Cubic RbTl2CrF6 from first principles

The starting structure is that of KTl2CrF6 (Fm-3m), with K replaced by Rb.

VASP relaxed the atoms and the lattice in PBE+U, with PBE PAW potentials (F, Cr_pv, Rb_sv, Tl_d), a 520 eV cutoff, Gaussian smearing of 0.05 eV, U = 3.7 eV on Cr d and 4×4×4 k-points along the computed cell's own vectors. r2SCAN was run once at that geometry, with no U, from the same starting spins. Its potential for Cr has the 3p shell in the core. The spins are collinear and spin–orbit coupling is left out, so no moment has an orbital part. An atom's moment is the part within a sphere round it, so the atoms' moments needn't add up to the cell's. In a test, such moments on V to Ni lay typically 0.2 to 0.4 μB from measured ordered moments. In a test, a search of spin orders like the one below ended with antiparallel spins for three in four known antiferromagnets, and with parallel ones for seven in eight ferromagnets.

Computing times, on virtual CPUs of a shared Intel Xeon server
Method | k-points | Work | Runs | Total CPU time
PBE+U (VASP) | 4×4×4 | 1 cell of 10 atoms, relaxed | 6 | 2.3 h
r2SCAN (VASP) | 4×4×4 | 1 cell of 10 atoms, fixed geometry | 1 | 11 min
A total includes any relaxation, mostly from another method's geometry, and further runs for band edges, spin states, other properties or references, whose cells and meshes can differ.

A machine-learned potential finds that the relaxed structure, once disturbed, distorts and gains about 30 meV per atom or more. The PBE+U formation energy is against the pure elements, each relaxed by the same method but with no U on Cr. It includes the fitted corrections of Wang et al. (2021) that the Materials Project uses: −0.462 eV for each F and −1.999 eV for each Cr. In a test on known compounds, such values lay typically 0.05 eV per atom from measured enthalpies, and over 0.18 in one case of ten. It doesn't show whether the crystal is stable against other compounds.

The crystal is cubic (Fm-3m). Its 10-atom cell in extended XYZ format, in Å:
10
Lattice="0 4.6003 4.6003 4.6003 0 4.6003 4.6003 4.6003 0" pbc="T T T"
F 1.95 4.6 4.6
F 7.25 4.6 4.6
F 4.6 1.95 4.6
F 4.6 7.25 4.6
F 4.6 4.6 1.95
F 4.6 4.6 7.25
Cr 0 0 0
Rb 4.6 4.6 4.6
Tl 2.3 2.3 2.3
Tl 6.9 6.9 6.9

Spin moments in μB, in the same order of atoms:
PBE+U: 0.00 0.00 0.00 0.00 0.00 0.00 2.91 0.00 0.00 0.00
r2SCAN: 0.01 0.01 0.01 0.01 0.01 0.01 2.87 0.00 0.00 0.00

Property | Method and value
Net spin moment of the 10-atom cell | PBE+U gives 3.00 μB, r2SCAN gives 3.00 μB
Formation energy | PBE+U gives −2.659 eV/atom
Volume | PBE+U gives 19.47 Å³ per atom

In PBE+U the state given has parallel spins, and a gap at the computed k-points. Its spins started with sizes of 4 μB on Cr. The crystal was first relaxed from a start with parallel spins, and two other patterns of signs were then tried at that geometry. The first state is the one given. The nearest other had antiparallel spins that cancel, and lay within 1 meV per atom of Cr of it, above or below. So small a difference leaves the true order open. The relaxation kept the symmetry of the atoms and their starting spins. Any distortions of under 0.02 Å were then averaged out.